Tetragonal Sr2ZnTeO6 from first principles

Sr2ZnTeO6 was built from Sr2CuTeO6 (I4/m) by replacing Cu by Zn.

The geometry is from PBEsol (VASP, 520 eV cutoff) under symmetry constraints. Single-point runs followed with r2SCAN (GPAW). Values from the machine-learned potential MACE-MPA-0 follow a separate relaxation.

Computing times, on virtual CPUs of a shared server
Method | k-points | One run
PBEsol (VASP) | 8×8×8 | not given
r2SCAN (GPAW) | 8×8×8 | 11 min on 8 CPUs
MACE-MPA-0 | n/a | 1 s on 1 CPU
One run is the wall time to compute the 10-atom cell from scratch, at fixed geometry with those k-points, plus any analysis of its bands, orbitals and charges, which differs between methods.

Spin-orbit coupling is left out of the properties listed below, though the crystal holds Te.

The crystal is tetragonal, I4/m (No. 87), with a = 5.560 Å, c = 8.118 Å. Its sites are O 8h (0.211, 0.305, 0), 4e (0, 0, 0.261); Zn 2a (0, 0, 0); Sr 4d (0, 1/2, 1/4); Te 2b (0, 0, 1/2).

Band gap (eV): PBEsol gives 1.67, r2SCAN gives 2.33
Formation energy (eV/atom): PBEsol gives −2.121
Volume per atom (Å³): PBEsol gives 12.55, MACE-MPA-0 gives 13.15
Harmonic-mean electron mass (m_e): PBEsol gives 0.348

In PBEsol the gap is nearly direct; the valence edge is mainly O p; the conduction edge is mainly O p, Te s and Zn s.

At 0 K, MACE-MPA-0 finds it unstable, with imaginary vibration at the zone centre (down to 50i cm⁻¹).